Crystal record: V8Ta (I4/mmm)

V8Ta was built from V8Mo (I4/mmm) by replacing Mo by Ta.

VASP relaxed the cell in r2SCAN, with PBE PAW potentials (V_sv, Ta_pv), a 500 eV cutoff, Gaussian smearing of 0.1 eV. A copy was also relaxed with PBEsol (Quantum ESPRESSO) and the machine-learned potential MACE-MPA-0.

Computing times, on virtual CPUs of a shared Intel Xeon server
Method | k-points | One run
r2SCAN (VASP) | 11×11×11 | not given
r2SCAN (GPAW) | 11×11×11 | 27 min on 8 CPUs
PBEsol (Quantum ESPRESSO) | 11×11×11 | not given
MACE-MPA-0 | n/a | under 1 s on 1 CPU
One run is the wall time to compute the 9-atom cell from scratch, at fixed geometry with those k-points, plus any analysis of its bands, orbitals and charges, which differs between methods.

The density of states is a broadened average over interpolated bands, and can be 20% or more from the value at the Fermi level itself.

data_V8Ta
_symmetry_space_group_name_H-M 'I4/mmm'
_symmetry_Int_Tables_number 139
_cell_length_a 9.093
_cell_length_b 9.093
_cell_length_c 3.022
_cell_angle_alpha 90
_cell_angle_beta 90
_cell_angle_gamma 90
loop_
_atom_site_label
_atom_site_fract_x
_atom_site_fract_y
_atom_site_fract_z
V1 0.3253 0.3253 0
V2 0 0.3385 0
Ta1 0 0 0

Method | Formation energy (eV/atom) | Volume per atom (Å³) | Bulk modulus (GPa) | Density of states at E_F (states/eV per atom)
r2SCAN | 0.014 | 13.88 | n/a | 1.55
PBEsol | 0.014 | 13.52 | n/a | 1.59
MACE-MPA-0 | 0.017 | 13.92 | 169 | n/a

It has no band gap in r2SCAN, and the states at the Fermi level are mainly V d.

At 0 K, MACE-MPA-0 finds no imaginary vibration in a supercell of 18 atoms.